Computed properties of Sc3Pd2Zn3 (P-62m)

The starting structure is a calculated one from the Alexandria database (agm005578783).

Our DFT code relaxed the cell in r2SCAN, with our DFT code's soft PAW datasets, plane waves to 500 eV, Gaussian smearing of 0.1 eV. A copy was also relaxed with the hybrid HSE06 (our DFT code), PBEsol (our DFT code) and the machine-learned potential PET-OMAD-S.

Computing times, on virtual CPUs of a shared AMD EPYC server
Method | k-points | One run
r2SCAN (our DFT code) | 6×6×10 | 77 s on 1 CPU
r2SCAN (GPAW) | 6×6×10 | not given
PBEsol (our DFT code) | 6×6×10 | 48 s on 1 CPU
r2SCAN+SOC (our DFT code) | 6×6×10 | 2.8 min on 2 CPUs
TM (VASP) | 6×6×10 | not given
HSE06 (our DFT code) | 5×5×8 | 96 s on 4 CPUs
HSE12s (our DFT code) | 5×5×8 | 97 s on 4 CPUs
PET-OMAD-S | n/a | under 1 s on 1 CPU
One run is the wall time to compute the 8-atom cell from scratch, at fixed geometry with those k-points, plus any analysis of its bands, orbitals and charges, which differs between methods.

HSE06 tends to make a metal's bands too wide and its moments too large, so a GGA is often nearer to measurement. The density of states is a broadened average over interpolated bands, and can be 20% or more from the value at the Fermi level itself.

data_Sc3Pd2Zn3
_symmetry_space_group_name_H-M 'P-62m'
_symmetry_Int_Tables_number 189
_cell_length_a 6.947
_cell_length_b 6.947
_cell_length_c 3.441
_cell_angle_alpha 90
_cell_angle_beta 90
_cell_angle_gamma 120
loop_
_atom_site_label
_atom_site_fract_x
_atom_site_fract_y
_atom_site_fract_z
Sc1 0 0.4064 0
Zn1 0 0.7738 0.5
Pd1 0.3333 0.6667 0.5

Property | r2SCAN | HSE06 | PBEsol | PET-OMAD-S
Formation energy (eV/atom) | −0.609 | −0.668 | −0.579 | −0.593
Volume per atom (Å³) | 17.98 | 18.39 | 17.56 | 17.54
Bulk modulus (GPa) | n/a | n/a | 95 | 92
Density of states at E_F (states/eV per atom) | 0.59 | 0.54 | 0.64 | n/a
Shear modulus (GPa) | n/a | n/a | 34 | 35
Debye temperature from elasticity (K) | n/a | n/a | 296 | 300
Highest phonon at Γ (cm⁻¹) | n/a | n/a | 260 | 274

It has no band gap in r2SCAN. It has none in HSE06 or HSE12s either.

At 0 K, PBEsol finds an imaginary vibration in a supercell of 128 atoms, which may only come from too few k-points.